Relaxed structures: Na2Ga2GeS6

In Na2Ga2GeS6, one Ge atom in 4 was replaced by Si or Pb. All runs used one cell of 44 atoms, in which the atoms and the lattice relaxed.

Na2Ga2GeS6 (Fdd2), relaxed in HSE06:
{"group": "Fdd2", "cell": {"a": 12.567, "b": 22.786, "c": 7.416}, "sites": [["Ga", "16b", 0.1077, 0.1176, 0.5363], ["Ge", "8a", 0, 0, 0.2565], ["Na", "16b", 0.0842, 0.2059, 0.9995], ["S", "16b", 0.0514, 0.4261, 0.5841], ["S", "16b", 0.067, 0.3623, 0.065], ["S", "16b", 0.1111, 0.2743, 0.6766]]}

Na2Ga2GeS6 (Fdd2), relaxed in PBEsol:
{"group": "Fdd2", "cell": {"a": 12.535, "b": 22.436, "c": 7.305}, "sites": [["Ga", "16b", 0.1093, 0.1169, 0.5372], ["Ge", "8a", 0, 0, 0.2524], ["Na", "16b", 0.0841, 0.2044, 0.0018], ["S", "16b", 0.0469, 0.4234, 0.5785], ["S", "16b", 0.0644, 0.36, 0.0693], ["S", "16b", 0.1099, 0.2722, 0.6768]]}

Na2Ga2GeS6 (Fdd2), relaxed in r2SCAN:
{"group": "Fdd2", "cell": {"a": 12.598, "b": 22.664, "c": 7.32}, "sites": [["Ga", "16b", 0.1093, 0.1171, 0.5379], ["Ge", "8a", 0, 0, 0.2533], ["Na", "16b", 0.0831, 0.2046, 0.9998], ["S", "16b", 0.0499, 0.4249, 0.5805], ["S", "16b", 0.064, 0.3612, 0.0688], ["S", "16b", 0.111, 0.2734, 0.6762]]}

Si substituting for Ge in Na2Ga2GeS6 (Fdd2), 1 in 4, relaxed in HSE06:
{"group": "P2", "cell": {"a": 12.543, "b": 7.417, "c": 12.952, "beta": 118.88}, "sites": [["Ga", "2e", 0.0108, 0.5357, 0.2349], ["Ga", "2e", 0.2261, 0.7884, 0.7377], ["Ga", "2e", 0.2752, 0.2859, 0.2637], ["Ga", "2e", 0.4881, 0.0357, 0.7651], ["Ge", "1a", 0, 0.2539, 0], ["Ge", "1b", 0, 0.5068, 0.5], ["Ge", "1d", 0.5, 0.0061, 0.5], ["Na", "2e", 0.122, 0.999, 0.4127], ["Na", "2e", 0.2097, 0.75, 0.0845], ["Na", "2e", 0.2954, 0.2518, 0.9171], ["Na", "2e", 0.3785, 0.4989, 0.5882], ["S", "2e", 0.021, 0.334, 0.6473], ["S", "2e", 0.0705, 0.8144, 0.7773], ["S", "2e", 0.1148, 0.4239, 0.9515], ["S", "2e", 0.1262, 0.082, 0.148], ["S", "2e", 0.1641, 0.6765, 0.5506], ["S", "2e", 0.2056, 0.5649, 0.2742], ["S", "2e", 0.293, 0.0678, 0.7239], ["S", "2e", 0.337, 0.1767, 0.4513], ["S", "2e", 0.3789, 0.5916, 0.8588], ["S", "2e", 0.39, 0.9216, 0.0476], ["S", "2e", 0.4296, 0.3137, 0.2223], ["S", "2e", 0.4782, 0.8339, 0.3517], ["Si", "1c", 0.5, 0.759, 0]]}

Si substituting for Ge in Na2Ga2GeS6 (Fdd2), 1 in 4, relaxed in PBEsol:
{"group": "P2", "cell": {"a": 12.514, "b": 7.307, "c": 12.788, "beta": 119.2}, "sites": [["Ga", "2e", 0.0082, 0.5365, 0.2333], ["Ga", "2e", 0.2272, 0.789, 0.7363], ["Ga", "2e", 0.2742, 0.2869, 0.2653], ["Ga", "2e", 0.4907, 0.0366, 0.7666], ["Ge", "1a", 0, 0.2495, 0], ["Ge", "1b", 0, 0.5028, 0.5], ["Ge", "1d", 0.5, 0.0019, 0.5], ["Na", "2e", 0.1202, 0.0014, 0.4092], ["Na", "2e", 0.2111, 0.7526, 0.0877], ["Na", "2e", 0.2941, 0.2542, 0.9144], ["Na", "2e", 0.38, 0.5013, 0.5916], ["S", "2e", 0.0288, 0.3284, 0.6531], ["S", "2e", 0.0756, 0.8186, 0.7821], ["S", "2e", 0.1183, 0.4241, 0.9559], ["S", "2e", 0.1243, 0.0763, 0.1538], ["S", "2e", 0.1632, 0.6771, 0.5462], ["S", "2e", 0.2051, 0.5693, 0.2789], ["S", "2e", 0.2938, 0.0719, 0.7197], ["S", "2e", 0.3379, 0.177, 0.4556], ["S", "2e", 0.381, 0.5857, 0.8537], ["S", "2e", 0.3864, 0.9213, 0.0433], ["S", "2e", 0.4245, 0.3179, 0.2177], ["S", "2e", 0.4706, 0.8283, 0.346], ["Si", "1c", 0.5, 0.7552, 0]]}

Si substituting for Ge in Na2Ga2GeS6 (Fdd2), 1 in 4, relaxed in r2SCAN:
{"group": "P2", "cell": {"a": 12.574, "b": 7.324, "c": 12.904, "beta": 119.05}, "sites": [["Ga", "2e", 0.0086, 0.5371, 0.2338], ["Ga", "2e", 0.2271, 0.7899, 0.7366], ["Ga", "2e", 0.2742, 0.2875, 0.2648], ["Ga", "2e", 0.4901, 0.0373, 0.7661], ["Ge", "1a", 0, 0.2504, 0], ["Ge", "1b", 0, 0.5038, 0.5], ["Ge", "1d", 0.5, 0.0029, 0.5], ["Na", "2e", 0.1217, 0.9992, 0.4096], ["Na", "2e", 0.2118, 0.7504, 0.0867], ["Na", "2e", 0.2941, 0.2526, 0.9157], ["Na", "2e", 0.3785, 0.4992, 0.5908], ["S", "2e", 0.0238, 0.3304, 0.6498], ["S", "2e", 0.0746, 0.818, 0.7797], ["S", "2e", 0.1158, 0.4232, 0.9532], ["S", "2e", 0.126, 0.0783, 0.1505], ["S", "2e", 0.1633, 0.6764, 0.5488], ["S", "2e", 0.2037, 0.5687, 0.2762], ["S", "2e", 0.2951, 0.0716, 0.7222], ["S", "2e", 0.3378, 0.1764, 0.453], ["S", "2e", 0.3792, 0.5879, 0.8564], ["S", "2e", 0.389, 0.9209, 0.0461], ["S", "2e", 0.4257, 0.3174, 0.2202], ["S", "2e", 0.4755, 0.8302, 0.3493], ["Si", "1c", 0.5, 0.7558, 0]]}

Pb substituting for Ge in Na2Ga2GeS6 (Fdd2), 1 in 4, relaxed in HSE06:
{"group": "P2", "cell": {"a": 12.617, "b": 7.414, "c": 13.161, "beta": 118.57}, "sites": [["Ga", "2e", 0.0065, 0.711, 0.7331], ["Ga", "2e", 0.2284, 0.4613, 0.2363], ["Ga", "2e", 0.2681, 0.9615, 0.7642], ["Ga", "2e", 0.4952, 0.2208, 0.2717], ["Ge", "1a", 0, 0.735, 0], ["Ge", "1b", 0, 0.9902, 0.5], ["Ge", "1d", 0.5, 0.4926, 0.5], ["Na", "2e", 0.1116, 0.2494, 0.9052], ["Na", "2e", 0.2101, 0.4982, 0.5873], ["Na", "2e", 0.2892, 0.9977, 0.4096], ["Na", "2e", 0.375, 0.763, 0.1019], ["Pb", "1c", 0.5, 0.2559, 0], ["S", "2e", 0.0238, 0.9082, 0.1467], ["S", "2e", 0.0754, 0.4334, 0.2777], ["S", "2e", 0.1152, 0.8222, 0.4512], ["S", "2e", 0.1221, 0.1639, 0.6455], ["S", "2e", 0.1633, 0.5656, 0.0494], ["S", "2e", 0.1987, 0.6802, 0.7692], ["S", "2e", 0.3009, 0.1833, 0.2292], ["S", "2e", 0.3201, 0.063, 0.9475], ["S", "2e", 0.3774, 0.6644, 0.3522], ["S", "2e", 0.3823, 0.3212, 0.5424], ["S", "2e", 0.4259, 0.9446, 0.7281], ["S", "2e", 0.4739, 0.4411, 0.8337]]}

Pb substituting for Ge in Na2Ga2GeS6 (Fdd2), 1 in 4, relaxed in PBEsol:
{"group": "P2", "cell": {"a": 12.572, "b": 7.306, "c": 13.006, "beta": 118.86}, "sites": [["Ga", "2e", 0.0041, 0.7105, 0.7318], ["Ga", "2e", 0.2294, 0.4604, 0.2348], ["Ga", "2e", 0.2673, 0.9605, 0.7656], ["Ga", "2e", 0.4979, 0.2199, 0.2735], ["Ge", "1a", 0, 0.7388, 0], ["Ge", "1b", 0, 0.9941, 0.5], ["Ge", "1d", 0.5, 0.4964, 0.5], ["Na", "2e", 0.1106, 0.2475, 0.9021], ["Na", "2e", 0.2102, 0.4953, 0.5891], ["Na", "2e", 0.2881, 0.9949, 0.4068], ["Na", "2e", 0.3767, 0.7619, 0.1055], ["Pb", "1c", 0.5, 0.2624, 0], ["S", "2e", 0.031, 0.9138, 0.1517], ["S", "2e", 0.0801, 0.4294, 0.282], ["S", "2e", 0.1186, 0.8217, 0.4552], ["S", "2e", 0.12, 0.1693, 0.6507], ["S", "2e", 0.1629, 0.5653, 0.0455], ["S", "2e", 0.1984, 0.6755, 0.7736], ["S", "2e", 0.3015, 0.179, 0.2248], ["S", "2e", 0.321, 0.0616, 0.9513], ["S", "2e", 0.3787, 0.3209, 0.5379], ["S", "2e", 0.3791, 0.6698, 0.3473], ["S", "2e", 0.4207, 0.94, 0.7225], ["S", "2e", 0.4662, 0.4477, 0.8267]]}

Pb substituting for Ge in Na2Ga2GeS6 (Fdd2), 1 in 4, relaxed in r2SCAN:
{"group": "P2", "cell": {"a": 12.647, "b": 7.316, "c": 13.116, "beta": 118.73}, "sites": [["Ga", "2e", 0.004, 0.7093, 0.7318], ["Ga", "2e", 0.2295, 0.4593, 0.235], ["Ga", "2e", 0.2668, 0.9595, 0.7655], ["Ga", "2e", 0.4979, 0.2198, 0.2733], ["Ge", "1a", 0, 0.7374, 0], ["Ge", "1b", 0, 0.9932, 0.5], ["Ge", "1d", 0.5, 0.4963, 0.5], ["Na", "2e", 0.1115, 0.2489, 0.9018], ["Na", "2e", 0.2115, 0.4971, 0.589], ["Na", "2e", 0.287, 0.9973, 0.4075], ["Na", "2e", 0.3751, 0.7655, 0.1082], ["Pb", "1c", 0.5, 0.2607, 0], ["S", "2e", 0.0269, 0.9114, 0.149], ["S", "2e", 0.0797, 0.4294, 0.2799], ["S", "2e", 0.1164, 0.8224, 0.453], ["S", "2e", 0.1213, 0.1673, 0.648], ["S", "2e", 0.1627, 0.5653, 0.0475], ["S", "2e", 0.1963, 0.6755, 0.7708], ["S", "2e", 0.3035, 0.1792, 0.2276], ["S", "2e", 0.3207, 0.0615, 0.9495], ["S", "2e", 0.3776, 0.6684, 0.3499], ["S", "2e", 0.3811, 0.322, 0.5402], ["S", "2e", 0.4209, 0.9415, 0.7247], ["S", "2e", 0.4708, 0.4464, 0.8299]]}
